Relaxed structures: NiCl2

In NiCl2, every Ni atom was replaced by Mg, Mn or Zn. Each began in the structure of NiCl2, and the atoms and the lattice relaxed within its symmetry.

MgCl2 (P-3m1), relaxed in rev-vdW-DF2 (VASP):
{"group": "P-3m1", "cell": {"a": 3.629, "c": 5.804}, "sites": [["Cl", "2d", "1/3", "2/3", 0.2367], ["Mg", "1a", 0, 0, 0]]}

ZnCl2 (P-3m1), relaxed in rev-vdW-DF2 (VASP):
{"group": "P-3m1", "cell": {"a": 3.562, "c": 5.779}, "sites": [["Cl", "2d", "1/3", "2/3", 0.2377], ["Zn", "1a", 0, 0, 0]]}

MnCl2 (P-3m1), held on the lattice of NiCl2, spin-polarized, relaxed in rev-vdW-DF2 (VASP):
{"group": "P-3m1", "cell": {"a": 3.453, "c": 5.633}, "sites": [["Cl", "2d", "1/3", "2/3", 0.2594], ["Mn", "1a", 0, 0, 0]]}
